Triclinic Sc2HfZr2Co2 from first principles

Sc2HfZr2Co2 was derived from Sc2Zr3Co2 (C2/m) by replacing 33.3% of the Zr by Hf in an ordered pattern.

How was it computed?
r2SCAN: meta-GGA DFT (our DFT code), gave the structure
HSE06: hybrid DFT (our DFT code), at the r2SCAN geometry
PBEsol: plane-wave DFT (our DFT code), relaxed for itself

Computing times, on virtual CPUs of a shared AMD EPYC server
Method | k-points | One run
r2SCAN (our DFT code) | 6×5×5 | 4.6 min on 2 CPUs
r2SCAN (VASP) | 6×5×5 | not given
PBEsol (our DFT code) | 6×5×5 | 2.5 min on 2 CPUs
r2SCAN+rVV10 (our DFT code) | 6×5×5 | 3.7 min on 2 CPUs
HSE06 (our DFT code) | 6×5×5 | 3.5 min on 12 CPUs
HSE12 (our DFT code) | 6×5×5 | 4.3 min on 12 CPUs
One run is the wall time to compute the 14-atom cell from scratch, at fixed geometry with those k-points, plus any analysis of its bands, orbitals and charges, which differs between methods.

The properties listed below are for a state with no moment on Co. HSE06 tends to make a metal's bands too wide and its moments too large, so a GGA is often nearer to measurement. The density of states is a broadened average over interpolated bands, and can be 20% or more from the value at the Fermi level itself.

Where are the atoms?
The crystal is triclinic (P1). Its primitive cell in fractional coordinates:
a, b, c = 5.782, 6.615, 7.905 Å; α, β, γ = 102.06°, 78.08°, 73.37°
Sc 0.511 0.0748 0.8101
Sc 0.5111 0.5744 0.8086
Sc 0.4912 0.9237 0.1898
Sc 0.4922 0.4256 0.1911
Co 0.0957 0.7862 0.236
Co 0.0957 0.2839 0.2366
Co 0.904 0.2139 0.7654
Co 0.901 0.717 0.7626
Hf 0.0004 0.9998 0.9998
Hf 0.8002 0.6592 0.4352
Zr 0.9999 0.5004 0.0022
Zr 0.2018 0.8408 0.565
Zr 0.1988 0.3416 0.5646
Zr 0.7972 0.1586 0.4332

What is known of its stability?
At 0 K, the machine-learned potential PET-OMat-S finds no imaginary vibration in a supercell of 56 atoms.

What does the calculation predict?
Property | Method and value
Formation energy (eV/atom) | r2SCAN gives −0.158, PBEsol gives −0.239
Volume per atom (Å³) | r2SCAN gives 19.40, PBEsol gives 18.74
Density of states within 0.4 eV of E_F (states/eV per atom) | r2SCAN gives 1.07, HSE06 gives 0.83, PBEsol gives 1.13

It has no band gap in r2SCAN. It has none in HSE06 or HSE12 either.